Relaxed structures: Sr3Bi2

One point defect at a time was put into Sr3Bi2: Bi vacancy; H interstitial; Xe interstitial. The perfect cell has 30 atoms. Its lattice was held, and the atoms relaxed.

A neutral Bi vacancy in Sr3Bi2 (R-3c), 30-atom cell, spin-polarized, relaxed in r2SCAN:
29
Lattice="-4.2871 7.4255 0 4.2871 7.4255 0 0 0 -21.8445" pbc="T T T"
Bi 0 4.95 -21.298
Sr -1.203 7.753 -19.988
Sr 2.462 9.933 -19.988
Sr -1.259 12.017 -19.988
Bi 0 0 -18.759
Bi 0 9.901 -17.617
Sr 1.231 2.137 -16.36
Sr -3.052 5.291 -16.36
Sr 1.821 7.423 -16.36
Bi 0 4.95 -15.096
Bi 0 0 -13.984
Sr -1.24 2.82 -12.716
Sr 2.465 4.942 -12.716
Sr -1.225 7.089 -12.716
Bi 0 9.901 -11.443
Bi 0 4.95 -10.306
Sr 1.367 7.775 -9.125
Sr -2.525 9.78 -9.125
Sr 1.158 12.148 -9.125
Bi 0 9.901 -6.792
Sr -1.199 2.259 -5.544
Sr 2.931 5.258 -5.544
Sr -1.732 7.335 -5.544
Bi 0 4.95 -4.084
Bi 0 0 -3.303
Sr 1.213 2.76 -1.804
Sr -2.504 4.995 -1.804
Sr 1.291 7.096 -1.804
Bi 0 9.901 -0.534

A neutral Bi vacancy in Sr3Bi2 (R-3c), 30-atom cell, spin-polarized, relaxed in PBEsol:
29
Lattice="-4.2461 7.3545 0 4.2461 7.3545 0 0 0 -21.4976" pbc="T T T"
Bi 0 4.903 -20.998
Sr -1.188 7.662 -19.653
Sr 2.451 9.849 -19.653
Sr -1.263 11.907 -19.653
Bi 0 0 -18.412
Bi 0 9.806 -17.323
Sr 1.806 7.383 -16.05
Sr -3.002 9.453 -16.05
Sr 1.195 12.582 -16.05
Bi 0 4.903 -14.85
Bi 0 0 -13.664
Sr -1.22 2.823 -12.492
Sr 2.411 4.886 -12.492
Sr -1.191 7 -12.492
Bi 0 9.806 -11.294
Bi 0 4.903 -10.008
Sr 1.426 7.753 -9.035
Sr -2.491 9.598 -9.035
Sr 1.065 12.067 -9.035
Bi 0 9.806 -6.716
Sr -1.163 2.241 -5.513
Sr 2.886 5.227 -5.513
Sr -1.724 7.241 -5.513
Bi 0 4.903 -4.058
Bi 0 0 -3.302
Sr 1.213 2.723 -1.796
Sr -2.494 4.943 -1.796
Sr 1.281 7.043 -1.796
Bi 0 9.806 -0.507

A neutral H interstitial in Sr3Bi2 (R-3c), 30-atom cell, spin-polarized, relaxed in r2SCAN:
31
Lattice="-4.2871 7.4255 0 4.2871 7.4255 0 0 0 -21.8445" pbc="T T T"
Bi -0.056 4.928 -21.297
Sr -1.333 7.731 -20.076
Sr 2.428 9.882 -20.029
Sr -1.278 12.007 -20.029
Bi 4.216 7.389 -18.732
Bi -0.069 9.853 -17.589
Sr 1.134 2.089 -16.405
Sr 1.759 7.342 -16.415
Sr 1.183 12.696 -16.407
Bi -0.073 4.896 -15.119
Bi 4.214 7.369 -13.95
Sr -1.386 2.783 -12.776
Sr 2.414 4.805 -12.791
Sr -1.236 7.105 -12.791
Bi -0.071 9.84 -11.185
Bi -0.076 4.917 -10.512
Sr 1.224 12.229 -9.129
Sr 1.308 7.508 -9.018
Sr -2.747 9.902 -9.033
Bi 4.254 7.424 -7.582
Bi -0.031 9.869 -7.129
Sr -1.796 7.556 -5.348
Sr 2.788 9.688 -5.221
Sr -0.834 12.536 -5.193
Bi 0.216 5.045 -4.32
H 1.006 11.163 -4.165
Bi 0.048 0.104 -2.938
Sr -2.494 4.777 -2.066
Sr 1.278 2.907 -1.806
Sr 1.248 7.071 -1.769
Bi -0.02 9.873 -0.488

A neutral H interstitial in Sr3Bi2 (R-3c), 30-atom cell, spin-polarized, relaxed in PBEsol:
31
Lattice="-4.2461 7.3545 0 4.2461 7.3545 0 0 0 -21.4976" pbc="T T T"
Bi -0.057 4.879 -20.951
Sr -1.331 7.661 -19.771
Sr 2.403 9.78 -19.716
Sr -1.262 11.889 -19.719
Bi 4.173 7.313 -18.445
Bi -0.073 9.753 -17.315
Sr 1.742 7.265 -16.156
Sr 1.116 2.062 -16.144
Sr 1.166 12.574 -16.146
Bi -0.077 4.844 -14.892
Bi 4.169 7.294 -13.716
Sr -1.41 2.761 -12.582
Sr 2.397 4.722 -12.602
Sr -1.203 7.066 -12.607
Bi -0.077 9.744 -10.952
Bi -0.08 4.875 -10.376
Sr 1.217 12.149 -8.987
Sr 1.296 7.413 -8.86
Sr -2.748 9.83 -8.863
Bi 4.207 7.364 -7.421
Bi -0.024 9.786 -7.034
Sr -1.765 7.52 -5.245
Sr 2.741 9.577 -5.13
Sr -0.799 12.397 -5.096
Bi 0.214 4.991 -4.281
H 1.027 11.062 -4.104
Bi 0.052 0.094 -2.867
Sr -2.447 4.736 -2.027
Sr 1.264 2.889 -1.79
Sr 1.239 6.99 -1.744
Bi -0.016 9.778 -0.506

A neutral Xe interstitial in Sr3Bi2 (R-3c), 30-atom cell, relaxed in r2SCAN:
31
Lattice="-4.2871 7.4255 0 4.2871 7.4255 0 0 0 -21.8445" pbc="T T T"
Bi 0.021 4.954 -21.178
Sr -1.095 7.671 -19.666
Sr 2.474 10.015 -19.741
Sr -1.354 11.949 -19.7
Bi -4.279 7.411 -18.675
Bi 0.019 9.895 -17.332
Sr 1.893 7.48 -16.242
Sr -3.019 9.472 -16.243
Sr 1.159 12.729 -16.245
Bi 0.01 4.944 -15.308
Bi -4.281 7.419 -13.816
Sr -1.26 2.889 -12.887
Sr 2.404 4.89 -12.867
Sr -1.151 7.044 -12.88
Bi -0.003 9.888 -11.806
Bi -0.02 4.926 -10.447
Sr -2.497 9.709 -9.465
Sr 1.334 7.808 -9.424
Sr 1.091 12.078 -9.396
Bi 4.265 7.413 -7.938
Bi -0.067 9.839 -7.214
Sr -1.18 2.247 -5.683
Sr 2.891 5.328 -5.691
Sr -1.8 7.369 -5.63
Bi -0.019 4.997 -4.026
Xe 0.305 10.501 -3.66
Bi -0.023 0.061 -3.251
Sr 1.186 2.771 -1.656
Sr 1.32 7.117 -1.647
Sr -2.508 5.185 -1.514
Bi -0.036 9.861 -0.083

A neutral Xe interstitial in Sr3Bi2 (R-3c), 30-atom cell, relaxed in PBEsol:
31
Lattice="-4.2461 7.3545 0 4.2461 7.3545 0 0 0 -21.4976" pbc="T T T"
Bi 0.027 4.904 -20.844
Sr 2.454 9.936 -19.413
Sr -1.363 11.819 -19.356
Sr -1.051 7.575 -19.315
Bi -4.231 7.337 -18.384
Bi 0.03 9.802 -17.031
Sr 1.908 7.435 -15.956
Sr -2.971 9.353 -15.962
Sr 1.125 12.614 -15.961
Bi 0.02 4.9 -15.138
Bi -4.23 7.352 -13.521
Sr -1.252 2.893 -12.707
Sr 2.366 4.824 -12.683
Sr -1.1 6.967 -12.697
Bi 0.004 9.794 -11.648
Bi -0.016 4.875 -10.271
Sr -2.48 9.572 -9.358
Sr 1.346 7.743 -9.3
Sr 1.058 11.974 -9.269
Bi 4.223 7.337 -7.805
Bi -0.081 9.737 -7.108
Sr -1.171 2.24 -5.608
Sr 2.823 5.272 -5.618
Sr -1.782 7.289 -5.538
Bi -0.039 4.942 -3.933
Xe 0.325 10.463 -3.61
Bi 4.206 7.406 -3.226
Sr 1.161 2.725 -1.629
Sr 1.309 7.05 -1.619
Sr -2.504 5.17 -1.454
Bi -0.044 9.76 -0.081
